Mo6Mn4Ru5 (P42/mnm)

The starting structure is that of Mo2Ru (P42/mnm), with the Mo on one of its sites replaced by Mn.

Method
VASP relaxed the atoms and the lattice in PBE, with PBE PAW potentials (Mn_pv, Mo_pv, Ru_pv), a 520 eV cutoff, Gaussian smearing of 0.1 eV and 3×3×6 k-points along the computed cell's own vectors. The spins are collinear and spin–orbit coupling is left out, so no moment has an orbital part. An atom's moment is the part within a sphere round it, so the atoms' moments needn't add up to the cell's. In a test, such moments on V to Ni lay typically 0.2 to 0.4 μB from measured ordered moments. In a test, a search of spin orders like the one below ended with antiparallel spins for three in four known antiferromagnets, and with parallel ones for seven in eight ferromagnets.

Computing times, on virtual CPUs of a shared server
Method | k-points | Work | Runs | Total CPU time
PBE (VASP) | 3×3×6 | 1 cell of 30 atoms, relaxed | 6 | 9.1 h
A total includes any relaxation, mostly from another method's geometry, and further runs for band edges, spin states, other properties or references, whose cells and meshes can differ.

The PBE formation energy is against the pure elements, each relaxed by the same method, and has no fitted corrections. In a test on known compounds, such values lay typically 0.05 eV per atom from measured enthalpies, and over 0.18 in one case of ten.

Structure
The crystal is tetragonal (P42/mnm). Its 30-atom cell in POSCAR format:
Mo6Mn4Ru5
1.0
9.4616 0 0
0 9.4616 0
0 0 4.8546
Mn Mo Ru
8 12 10
Direct
0.3179 0.6821 0.2492
0.6821 0.3179 0.2492
0.1821 0.1821 0.7492
0.8179 0.8179 0.7492
0.6821 0.3179 0.7508
0.3179 0.6821 0.7508
0.8179 0.8179 0.2508
0.1821 0.1821 0.2508
0.1021 0.8979 0.5
0.8979 0.1021 0.5
0.3979 0.3979 0
0.6021 0.6021 0
0.3681 0.9624 0.5
0.6319 0.0376 0.5
0.1319 0.4624 0
0.8681 0.5376 0
0.9624 0.3681 0.5
0.0376 0.6319 0.5
0.4624 0.1319 0
0.5376 0.8681 0
0.5 0.5 0.5
0 0 0
0.4318 0.2369 0.5
0.5682 0.7631 0.5
0.0682 0.7369 0
0.9318 0.2631 0
0.2369 0.4318 0.5
0.7631 0.5682 0.5
0.7369 0.0682 0
0.2631 0.9318 0

Spin moments in μB, in the same order of atoms:
PBE: 2.80 2.80 2.80 2.80 −2.80 −2.80 −2.80 −2.80 0.00 0.00 0.00 0.00 0.00 0.00 0.00 0.00 0.00 0.00 0.00 0.00 0.00 0.00 0.00 0.00 0.00 0.00 0.00 0.00 0.00 0.00

Results
Net spin moment of the 30-atom cell: PBE gives 0.00 μB
Formation energy: PBE gives 0.049 eV/atom
Volume: PBE gives 14.49 Å³ per atom

In PBE the state given has antiparallel spins that cancel, and no gap or one of under 0.1 eV. Its spins started with sizes of 4 μB on Mn. The crystal was first relaxed from a start with parallel spins, and two other patterns of signs were then tried at that geometry. The lower lay 133 meV per atom of Mn below the first state, so it was relaxed in its turn and is the one given. The first had parallel spins, with a net moment of 17.75 μB for this cell. An order that wasn't tried may lie lower. The relaxation kept the symmetry of the atoms and their starting spins. Any distortions of under 0.02 Å were then averaged out.

As the formation energy is positive, the crystal is unstable against its elements in this method.